Relaxed structures: MgCdTe2

In MgCdTe2, one Mg atom in 9 was replaced by Sb or Bi. All runs used one cell of 36 atoms, in which the atoms and the lattice relaxed.

Sb substituting for Mg in MgCdTe2 (P3m1), 1 in 9, spin-polarized, relaxed in PBEsol (VASP):
{"group": "R3m", "cell": {"a": 13.781, "c": 22.589}, "sites": [["Cd", "9b", 0.2183, 0.4365, 0.6157], ["Cd", "9b", 0.2214, 0.4428, 0.2731], ["Cd", "9b", 0.2215, 0.1107, 0.2785], ["Mg", "3a", 0, 0, 0.1107], ["Mg", "3a", 0, 0, 0.4427], ["Mg", "18c", 0.0002, 0.3324, 0.444], ["Sb", "3a", 0, 0, 0.7884], ["Te", "3a", 0, 0, 0.2352], ["Te", "3a", 0, 0, 0.5669], ["Te", "3a", 0, 0, 0.9175], ["Te", "9b", 0.2175, 0.4349, 0.3986], ["Te", "9b", 0.2214, 0.4428, 0.7402], ["Te", "9b", 0.2221, 0.4443, 0.0702], ["Te", "18c", 0.0011, 0.3319, 0.9012]]}

Bi substituting for Mg in MgCdTe2 (P3m1), 1 in 9, spin-polarized, relaxed in PBEsol (VASP):
{"group": "R3m", "cell": {"a": 13.788, "c": 22.625}, "sites": [["Bi", "3a", 0, 0, 0.7878], ["Cd", "9b", 0.2182, 0.4364, 0.6162], ["Cd", "9b", 0.2212, 0.4424, 0.2724], ["Cd", "9b", 0.2215, 0.1107, 0.2786], ["Mg", "3a", 0, 0, 0.1108], ["Mg", "3a", 0, 0, 0.4427], ["Mg", "18c", 0.0013, 0.3345, 0.1108], ["Te", "3a", 0, 0, 0.2353], ["Te", "3a", 0, 0, 0.5668], ["Te", "3a", 0, 0, 0.9193], ["Te", "9b", 0.216, 0.432, 0.3978], ["Te", "9b", 0.2213, 0.4426, 0.7405], ["Te", "9b", 0.2222, 0.4443, 0.0702], ["Te", "18c", 0.0012, 0.3315, 0.9012]]}
